Relaxed structures: Ba2MnMoO6

In Ba2MnMoO6, every Mn atom was replaced by Co or Zn. Each began in the structure of Ba2MnMoO6, and the atoms and the lattice relaxed within its symmetry.

Ba2MnMoO6 (Fm-3m), spin-polarized, relaxed in LDA (SIESTA) (doubtful):
{"group": "Fm-3m", "cell": {"a": 7.854}, "sites": [["Ba", "8c", 0.25, 0.25, 0.25], ["Mn", "4a", 0, 0, 0], ["Mo", "4b", 0, 0, 0.5], ["O", "24e", 0, 0, 0.2496]]}

Ba2CoMoO6 (Fm-3m), spin-polarized, relaxed in PBEsol (VASP):
{"group": "Fm-3m", "cell": {"a": 7.987}, "sites": [["Ba", "8c", 0.25, 0.25, 0.25], ["Co", "4a", 0, 0, 0], ["Mo", "4b", 0, 0, 0.5], ["O", "24e", 0, 0, 0.258]]}

Ba2CoMoO6 (Fm-3m), spin-polarized, relaxed in LDA (SIESTA):
{"group": "Fm-3m", "cell": {"a": 7.931}, "sites": [["Ba", "8c", 0.25, 0.25, 0.25], ["Co", "4a", 0, 0, 0], ["Mo", "4b", 0, 0, 0.5], ["O", "24e", 0, 0, 0.2567]]}

Ba2ZnMoO6 (Fm-3m), relaxed in PBEsol (VASP):
{"group": "Fm-3m", "cell": {"a": 8.065}, "sites": [["Ba", "8c", 0.25, 0.25, 0.25], ["Mo", "4b", 0, 0, 0.5], ["O", "24e", 0, 0, 0.2617], ["Zn", "4a", 0, 0, 0]]}

Ba2ZnMoO6 (Fm-3m), relaxed in HSEsol (VASP):
{"group": "Fm-3m", "cell": {"a": 8.024}, "sites": [["Ba", "8c", 0.25, 0.25, 0.25], ["Mo", "4b", 0, 0, 0.5], ["O", "24e", 0, 0, 0.263], ["Zn", "4a", 0, 0, 0]]}
